Relaxed structures: Sr4In2PN

In Sr4In2PN, every In atom was replaced by Al, Ga or Bi. Each began in the structure of Sr4In2PN, and the atoms and the lattice relaxed within its symmetry.

Sr4In2PN (Amm2), relaxed in r2SCAN:
{"group": "Amm2", "cell": {"a": 5.506, "b": 3.914, "c": 22.37}, "sites": [["In", "2a", 0, 0, 0.0402], ["In", "2b", 0.5, 0, 0.9718], ["N", "2b", 0.5, 0, 0.1901], ["P", "2a", 0, 0, 0.8072], ["Sr", "2a", 0, 0, 0.2046], ["Sr", "2a", 0, 0, 0.4031], ["Sr", "2b", 0.5, 0, 0.6137], ["Sr", "2b", 0.5, 0, 0.7694]]}

Sr4In2PN (Amm2), relaxed in r2SCAN+D3(BJ):
{"group": "Amm2", "cell": {"a": 5.49, "b": 3.861, "c": 22.172}, "sites": [["In", "2a", 0, 0, 0.0409], ["In", "2b", 0.5, 0, 0.9704], ["N", "2b", 0.5, 0, 0.19], ["P", "2a", 0, 0, 0.8075], ["Sr", "2a", 0, 0, 0.2035], ["Sr", "2a", 0, 0, 0.4049], ["Sr", "2b", 0.5, 0, 0.6127], ["Sr", "2b", 0.5, 0, 0.7701]]}

Sr4Al2PN (Amm2), unstable to distortion according to a learned potential, relaxed in PBE:
{"group": "Amm2", "cell": {"a": 5.301, "b": 3.986, "c": 22.211}, "sites": [["Al", "2a", 0, 0, 0.0358], ["Al", "2b", 0.5, 0, 0.9799], ["N", "2b", 0.5, 0, 0.1874], ["P", "2a", 0, 0, 0.811], ["Sr", "2a", 0, 0, 0.2041], ["Sr", "2a", 0, 0, 0.406], ["Sr", "2b", 0.5, 0, 0.6089], ["Sr", "2b", 0.5, 0, 0.7668]]}

Sr4Ga2PN (Amm2), unstable to distortion according to a learned potential, relaxed in PBE:
{"group": "Amm2", "cell": {"a": 5.351, "b": 4.031, "c": 21.463}, "sites": [["Ga", "2a", 0, 0, 0.9624], ["Ga", "2b", 0.5, 0, 0.0238], ["N", "2b", 0.5, 0, 0.8139], ["P", "2a", 0, 0, 0.1876], ["Sr", "2a", 0, 0, 0.5899], ["Sr", "2a", 0, 0, 0.7962], ["Sr", "2b", 0.5, 0, 0.2319], ["Sr", "2b", 0.5, 0, 0.3944]]}

Sr4Bi2PN (Amm2), relaxed in PBE:
{"group": "Amm2", "cell": {"a": 5.7, "b": 4.063, "c": 21.638}, "sites": [["Bi", "2a", 0, 0, 0.0396], ["Bi", "2b", 0.5, 0, 0.9709], ["N", "2b", 0.5, 0, 0.1903], ["P", "2a", 0, 0, 0.8064], ["Sr", "2a", 0, 0, 0.2058], ["Sr", "2a", 0, 0, 0.4024], ["Sr", "2b", 0.5, 0, 0.6125], ["Sr", "2b", 0.5, 0, 0.7721]]}

Sr4Bi2PN (Amm2), relaxed in r2SCAN+D3(BJ):
{"group": "Amm2", "cell": {"a": 5.591, "b": 4.073, "c": 21.236}, "sites": [["Bi", "2a", 0, 0, 0.9593], ["Bi", "2b", 0.5, 0, 0.0308], ["N", "2b", 0.5, 0, 0.8108], ["P", "2a", 0, 0, 0.1919], ["Sr", "2a", 0, 0, 0.595], ["Sr", "2a", 0, 0, 0.7942], ["Sr", "2b", 0.5, 0, 0.2282], ["Sr", "2b", 0.5, 0, 0.3896]]}

Sr4Al2PN (Amm2), held on the lattice of Sr4In2PN, relaxed in r2SCAN:
{"group": "Amm2", "cell": {"a": 5.506, "b": 3.913, "c": 22.369}, "sites": [["Al", "2a", 0, 0, 0.9633], ["Al", "2b", 0.5, 0, 0.0217], ["N", "2b", 0.5, 0, 0.8109], ["P", "2a", 0, 0, 0.1925], ["Sr", "2a", 0, 0, 0.5954], ["Sr", "2a", 0, 0, 0.7964], ["Sr", "2b", 0.5, 0, 0.2317], ["Sr", "2b", 0.5, 0, 0.3881]]}

Sr4Al2PN (Amm2), held on the lattice of Sr4In2PN, relaxed in PBE:
{"group": "Amm2", "cell": {"a": 5.566, "b": 3.924, "c": 22.349}, "sites": [["Al", "2a", 0, 0, 0.9634], ["Al", "2b", 0.5, 0, 0.0225], ["N", "2b", 0.5, 0, 0.8106], ["P", "2a", 0, 0, 0.1926], ["Sr", "2a", 0, 0, 0.595], ["Sr", "2a", 0, 0, 0.7968], ["Sr", "2b", 0.5, 0, 0.2308], ["Sr", "2b", 0.5, 0, 0.3882]]}
